Relaxed structures: Pb5S3Se2

One point defect at a time was put into Pb5S3Se2: Se vacancy; S interstitial. The perfect cell has 30 atoms. Its lattice was held, and the atoms relaxed.

Pb5S3Se2 (C2/m), relaxed in r2SCAN (VASP):
{"group": "C2/m", "cell": {"a": 7.416, "b": 4.282, "c": 17.655, "beta": 98.05}, "sites": [["Pb", "2a", 0, 0, 0], ["Pb", "4i", 0.0972, 0.5, 0.7911], ["Pb", "4i", 0.199, 0, 0.5971], ["S", "2d", 0, 0.5, 0.5], ["S", "4i", 0.1018, 0, 0.3057], ["Se", "4i", 0.2013, 0.5, 0.1043]]}

Pb5S3Se2 (C2/m), relaxed in PBEsol (VASP):
{"group": "C2/m", "cell": {"a": 7.326, "b": 4.23, "c": 17.438, "beta": 98.05}, "sites": [["Pb", "2a", 0, 0, 0], ["Pb", "4i", 0.0971, 0.5, 0.7908], ["Pb", "4i", 0.1991, 0, 0.597], ["S", "2d", 0, 0.5, 0.5], ["S", "4i", 0.1018, 0, 0.3058], ["Se", "4i", 0.2013, 0.5, 0.1044]]}

A neutral Se vacancy in Pb5S3Se2 (C2/m), 30-atom cell, relaxed in r2SCAN (VASP):
29
Lattice="6.4228 -3.7082 0 0 -7.4164 0 0 2.4721 -17.4811" pbc="T T T"
Se 4.253 -7.437 -15.73
Se 2.17 -3.729 -15.73
Se 0 0.033 -15.739
Pb 0 -2.468 -13.887
Pb 2.142 -6.182 -13.839
Pb 4.281 -2.474 -13.839
S 4.286 -4.951 -12.171
S 0 -4.942 -12.165
S 2.137 -1.243 -12.171
Pb 4.28 -7.414 -10.429
Pb 2.143 -3.705 -10.429
Pb 0 0.007 -10.427
S 2.123 -6.171 -8.734
S 0 -2.502 -8.722
S 4.3 -2.463 -8.734
Pb 0 -4.933 -7.006
Pb 4.283 -4.94 -6.994
Pb 2.14 -1.232 -6.994
S 4.239 -7.392 -5.293
S 2.184 -3.683 -5.293
S 0 -0.06 -5.281
Pb 2.066 -6.136 -3.571
Pb 0 -2.553 -3.571
Pb 4.357 -2.428 -3.571
Se 4.292 -4.945 -1.838
Se 2.131 -1.237 -1.838
Pb 4.349 -7.459 -0.053
Pb 0 -7.331 -0.069
Pb 2.074 -3.751 -0.053

A neutral Se vacancy in Pb5S3Se2 (C2/m), 30-atom cell, relaxed in PBEsol (VASP):
29
Lattice="6.3443 -3.6629 0 0 -7.3257 0 0 2.4419 -17.2666" pbc="T T T"
Se 4.192 -7.352 -15.537
Se 2.152 -3.689 -15.537
Se 0 0.046 -15.549
Pb 2.115 -6.107 -13.664
Pb 0 -2.44 -13.718
Pb 4.229 -2.445 -13.664
S 0 -4.874 -12.016
S 4.238 -4.892 -12.017
S 2.107 -1.229 -12.017
Pb 4.226 -7.324 -10.303
Pb 2.118 -3.661 -10.303
Pb 0 0.002 -10.301
S 2.094 -6.093 -8.621
S 0 -2.472 -8.61
S 4.25 -2.43 -8.621
Pb 0 -4.877 -6.912
Pb 4.23 -4.88 -6.922
Pb 2.114 -1.217 -6.922
S 4.178 -7.294 -5.22
S 2.167 -3.631 -5.22
S 0 -0.066 -5.211
Pb 2.048 -6.063 -3.537
Pb 0 -2.518 -3.535
Pb 4.296 -2.4 -3.537
Se 4.242 -4.884 -1.809
Se 2.102 -1.221 -1.809
Pb 4.298 -7.37 -0.059
Pb 0 -7.239 -0.068
Pb 2.046 -3.707 -0.059

A neutral S interstitial in Pb5S3Se2 (C2/m), 30-atom cell, relaxed in r2SCAN (VASP):
31
Lattice="6.4228 -3.7082 0 0 -7.4164 0 0 2.4721 -17.4811" pbc="T T T"
Se 4.5 -7.428 -15.851
Se 0.089 0.175 -15.833
Se 2.266 -3.647 -15.616
Pb 2.488 -6.203 -14.08
Pb 0.149 -2.178 -14.062
Pb 4.345 -2.45 -13.81
S 4.274 -4.901 -12.161
S 5.919 -7.768 -12.098
S 0.528 -5.842 -12.139
S 2.161 -1.282 -12.126
Pb 2.044 -3.738 -10.417
Pb 3.871 -7.429 -10.248
Pb 6.195 -4.028 -10.243
S 4.181 -2.507 -8.798
S 6.407 -6.349 -8.543
S 1.954 -6.138 -8.525
Pb 6.309 -8.708 -6.98
Pb 4.143 -5.021 -6.953
Pb 2.002 -1.301 -6.952
S 4.22 -7.356 -5.275
S 2.13 -3.738 -5.305
S 0.012 -0.058 -5.288
Pb 2.127 -6.193 -3.657
Pb 6.408 -6.179 -3.656
Pb 4.288 -2.471 -3.654
Se 4.344 -4.894 -1.857
Se 2.234 -1.251 -1.872
Se 0.03 -4.882 -1.847
Pb 0.105 -7.364 -0.127
Pb 4.389 -7.372 -0.078
Pb 2.23 -3.649 -0.08

A neutral S interstitial in Pb5S3Se2 (C2/m), 30-atom cell, relaxed in PBEsol (VASP):
31
Lattice="6.3443 -3.6629 0 0 -7.3257 0 0 2.4419 -17.2666" pbc="T T T"
Se 4.455 -7.364 -15.649
Se 0.076 0.193 -15.631
Se 2.239 -3.598 -15.449
Pb 2.479 -6.139 -13.906
Pb 0.152 -2.131 -13.887
Pb 4.308 -2.403 -13.632
S 5.822 -7.665 -11.968
S 0.529 -5.785 -12.003
S 4.236 -4.881 -11.987
S 2.111 -1.229 -11.974
Pb 2.015 -3.709 -10.304
Pb 3.848 -7.31 -10.085
Pb 6.155 -3.972 -10.085
S 4.104 -2.499 -8.646
S 6.302 -6.284 -8.458
S 1.912 -6.058 -8.441
Pb 6.222 -8.604 -6.869
Pb 4.114 -4.941 -6.874
Pb 2.001 -1.283 -6.873
S 4.161 -7.3 -5.222
S 2.09 -3.686 -5.248
S 6.327 -3.717 -5.235
Pb 2.107 -6.107 -3.612
Pb 6.336 -6.102 -3.618
Pb 4.241 -2.442 -3.618
Se 2.195 -1.23 -1.859
Se 4.276 -4.851 -1.835
Se 0.031 -4.824 -1.837
Pb 0.128 -7.265 -0.141
Pb 4.33 -7.277 -0.067
Pb 2.205 -3.609 -0.071
